Computed properties of TaGa2O4 (Imma)

TaGa2O4 was built from VGa2O4 (Imma) by replacing V by Ta.

The geometry is from r2SCAN (VASP, 520 eV cutoff) under symmetry constraints. Values from the machine-learned potential CHGNet 0.3.0 follow a separate relaxation.

Computing times, on virtual CPUs of a shared AMD EPYC server
Method | k-points | One run
r2SCAN (VASP) | 8×8×8 | 3.8 min on 16 CPUs
HSE06 (VASP) | 4×4×4 | 1.9 h on 16 CPUs
CHGNet 0.3.0 | n/a | under 1 s on 1 CPU
One run is the wall time to compute the 14-atom cell from scratch, at fixed geometry with those k-points, plus any analysis of its bands, orbitals and charges, which differs between methods.

A machine-learned potential finds that this structure, once disturbed, distorts and gains at least 173 meV per atom. The density of states is a broadened average over interpolated bands, and can be 20% or more from the value at the Fermi level itself.

Orthorhombic, Imma (No. 74), with a = 6.067 Å, b = 7.182 Å, c = 9.011 Å
O 8h (0, 0.566, 0.241), 8i (0.230, 3/4, 0.029)
Ta 4d (1/4, 1/4, 3/4)
Ga 4a (0, 0, 0), 4e (0, 1/4, 0.367)

Property | r2SCAN | CHGNet 0.3.0
Formation energy (eV/atom) | −1.830 | n/a
Volume per atom (Å³) | 14.02 | 16.26
Density of states within 0.4 eV of E_F (states/eV per atom) | 0.18 | n/a

It has no band gap in r2SCAN, and the states at the Fermi level are mainly Ga s, Ta d and O p.

At 0 K, CHGNet 0.3.0 finds it unstable, with imaginary vibration at the zone centre (down to 216i cm⁻¹).